Crystal record: Mg2Y3Lu (C2)

Mg2Y3Lu was built from MgY2 (R32) by replacing 25% of the Y by Lu in an ordered pattern.

Method
We optimised the atoms and lattice with plane-wave PBEsol in VASP, keeping the symmetry.

Computing times, on virtual CPUs of a shared server
Method | k-points | One run
PBEsol (VASP) | 8×8×8 | 2.7 min on 4 CPUs
r2SCAN+rVV10 (VASP) | 8×8×8 | 7.3 min on 6 CPUs
One run is the wall time to compute the 6-atom cell from scratch, at fixed geometry with those k-points, plus any analysis of its bands, orbitals and charges, which differs between methods.

The density of states is a broadened average over interpolated bands, and can be 20% or more from the value at the Fermi level itself. The k-mesh alone can make changes of about 3% in the density of states, so its trend here is hardly resolved.

Structure
The crystal is monoclinic (C2). Its primitive cell in extended XYZ format, in Å:
6
Lattice="2.9242 1.6883 5.5574 -2.9432 1.6967 5.5649 -0.0022 -3.3973 5.5649" pbc="T T T"
Mg -0.014 -0.015 2.791
Mg -0.002 -0.008 13.897
Lu -1.981 0.03 5.565
Y 0.949 -1.741 5.58
Y -0.02 0.01 8.344
Y 1.012 -1.704 11.107

Stability
In PBEsol it is unstable against its elements.

Properties
Property | PBEsol
Formation energy (eV/atom) | 0.041
Volume per atom (Å³) | 27.69
Density of states within 0.4 eV of E_F (states/eV per atom) | 1.27

It has no band gap in PBEsol. The machine-learned potential PET-MAD-S 1.6 has no result, as it relaxes the crystal to another structure.